Relaxed structures: Cu2ZnSnS4

In Cu2ZnSnS4, one Cu atom in 10 was replaced by Zr, Nb or Hf. All runs used one cell of 40 atoms, in which the atoms and the lattice relaxed.

Cu2ZnSnS4 (I-42m), relaxed in LC-ωPBE:
{"group": "I-42m", "cell": {"a": 5.358, "c": 10.782}, "sites": [["Cu", "4d", 0, 0.5, 0.25], ["S", "8i", 0.2455, 0.2455, 0.871], ["Sn", "2b", 0, 0, 0.5], ["Zn", "2a", 0, 0, 0]]}

Zr substituting for Cu in Cu2ZnSnS4 (I-42m), 1 in 10, spin-polarized, relaxed in r2SCAN:
{"group": "I-4", "cell": {"a": 12.205, "c": 11.034}, "sites": [["Cu", "2d", 0, 0.5, 0.75], ["Cu", "8g", 0.0967, 0.7993, 0.252], ["Cu", "8g", 0.0997, 0.8035, 0.7509], ["S", "8g", 0.0412, 0.6588, 0.1227], ["S", "8g", 0.0472, 0.1412, 0.3673], ["S", "8g", 0.0537, 0.1528, 0.866], ["S", "8g", 0.0587, 0.6494, 0.64], ["S", "8g", 0.2377, 0.2548, 0.1392], ["Sn", "2a", 0, 0, 0], ["Sn", "8g", 0.0997, 0.2917, 0.5107], ["Zn", "2b", 0, 0, 0.5], ["Zn", "8g", 0.1093, 0.2978, 0.9906], ["Zr", "2c", 0, 0.5, 0.25]]}

Zr substituting for Cu in Cu2ZnSnS4 (I-42m), 1 in 10, spin-polarized, relaxed in PBEsol:
{"group": "I-4", "cell": {"a": 12.111, "c": 10.948}, "sites": [["Cu", "2d", 0, 0.5, 0.75], ["Cu", "8g", 0.0972, 0.7986, 0.2525], ["Cu", "8g", 0.0987, 0.8037, 0.7511], ["S", "8g", 0.0404, 0.6599, 0.1237], ["S", "8g", 0.0468, 0.1402, 0.3652], ["S", "8g", 0.0547, 0.1538, 0.8638], ["S", "8g", 0.0592, 0.6491, 0.6418], ["S", "8g", 0.2363, 0.2544, 0.1411], ["Sn", "2a", 0, 0, 0], ["Sn", "8g", 0.1, 0.2917, 0.5103], ["Zn", "2b", 0, 0, 0.5], ["Zn", "8g", 0.1096, 0.298, 0.9904], ["Zr", "2c", 0, 0.5, 0.25]]}

Nb substituting for Cu in Cu2ZnSnS4 (I-42m), 1 in 10, spin-polarized, relaxed in r2SCAN:
{"group": "I-4", "cell": {"a": 12.184, "c": 10.972}, "sites": [["Cu", "2d", 0, 0.5, 0.75], ["Cu", "8g", 0.0971, 0.8012, 0.2511], ["Cu", "8g", 0.0995, 0.8025, 0.7502], ["Nb", "2c", 0, 0.5, 0.25], ["S", "8g", 0.0404, 0.6564, 0.1298], ["S", "8g", 0.0476, 0.142, 0.3675], ["S", "8g", 0.0531, 0.1543, 0.8672], ["S", "8g", 0.0573, 0.6491, 0.6375], ["S", "8g", 0.2401, 0.2542, 0.1391], ["Sn", "2a", 0, 0, 0], ["Sn", "8g", 0.1011, 0.2947, 0.5072], ["Zn", "2b", 0, 0, 0.5], ["Zn", "8g", 0.1079, 0.2994, 0.9943]]}

Nb substituting for Cu in Cu2ZnSnS4 (I-42m), 1 in 10, spin-polarized, relaxed in PBEsol:
{"group": "I-4", "cell": {"a": 12.107, "c": 10.885}, "sites": [["Cu", "2d", 0, 0.5, 0.75], ["Cu", "8g", 0.0973, 0.8007, 0.2511], ["Cu", "8g", 0.0981, 0.8027, 0.7504], ["Nb", "2c", 0, 0.5, 0.25], ["S", "8g", 0.0378, 0.6563, 0.1317], ["S", "8g", 0.0471, 0.1406, 0.3653], ["S", "8g", 0.0544, 0.1555, 0.8655], ["S", "8g", 0.058, 0.6488, 0.6395], ["S", "8g", 0.2389, 0.2539, 0.142], ["Sn", "2a", 0, 0, 0], ["Sn", "8g", 0.1013, 0.2945, 0.507], ["Zn", "2b", 0, 0, 0.5], ["Zn", "8g", 0.1097, 0.2995, 0.9941]]}

Hf substituting for Cu in Cu2ZnSnS4 (I-42m), 1 in 10, relaxed in r2SCAN:
{"group": "I-4", "cell": {"a": 12.221, "c": 11.021}, "sites": [["Cu", "2d", 0, 0.5, 0.75], ["Cu", "8g", 0.0972, 0.8009, 0.2535], ["Cu", "8g", 0.0992, 0.8031, 0.7513], ["Hf", "2c", 0, 0.5, 0.25], ["S", "8g", 0.0381, 0.6581, 0.127], ["S", "8g", 0.0475, 0.14, 0.3667], ["S", "8g", 0.0539, 0.1531, 0.8671], ["S", "8g", 0.0592, 0.6491, 0.6399], ["S", "8g", 0.2392, 0.2541, 0.1393], ["Sn", "2a", 0, 0, 0], ["Sn", "8g", 0.0988, 0.2924, 0.5089], ["Zn", "2b", 0, 0, 0.5], ["Zn", "8g", 0.1111, 0.2978, 0.9914]]}

Hf substituting for Cu in Cu2ZnSnS4 (I-42m), 1 in 10, relaxed in PBEsol:
{"group": "I-4", "cell": {"a": 12.129, "c": 10.928}, "sites": [["Cu", "2d", 0, 0.5, 0.75], ["Cu", "8g", 0.0978, 0.7999, 0.2534], ["Cu", "8g", 0.0983, 0.8031, 0.7513], ["Hf", "2c", 0, 0.5, 0.25], ["S", "8g", 0.0383, 0.6593, 0.1269], ["S", "8g", 0.0469, 0.139, 0.3644], ["S", "8g", 0.0547, 0.1542, 0.8647], ["S", "8g", 0.0596, 0.6488, 0.6416], ["S", "8g", 0.2376, 0.2536, 0.1411], ["Sn", "2a", 0, 0, 0], ["Sn", "8g", 0.0989, 0.2918, 0.5089], ["Zn", "2b", 0, 0, 0.5], ["Zn", "8g", 0.1109, 0.2979, 0.9912]]}

Hf substituting for Cu in Cu2ZnSnS4 (I-42m), 1 in 10, relaxed in HSE06:
{"group": "I-4", "cell": {"a": 12.268, "c": 11.118}, "sites": [["Cu", "2d", 0, 0.5, 0.75], ["Cu", "8g", 0.0966, 0.8009, 0.2538], ["Cu", "8g", 0.0993, 0.8033, 0.751], ["Hf", "2c", 0, 0.5, 0.25], ["S", "8g", 0.0401, 0.6552, 0.1251], ["S", "8g", 0.0484, 0.1429, 0.3705], ["S", "8g", 0.0535, 0.1512, 0.8699], ["S", "8g", 0.0565, 0.6502, 0.6366], ["S", "8g", 0.2407, 0.254, 0.1368], ["Sn", "2a", 0, 0, 0], ["Sn", "8g", 0.0999, 0.293, 0.509], ["Zn", "2b", 0, 0, 0.5], ["Zn", "8g", 0.1105, 0.2983, 0.9916]]}
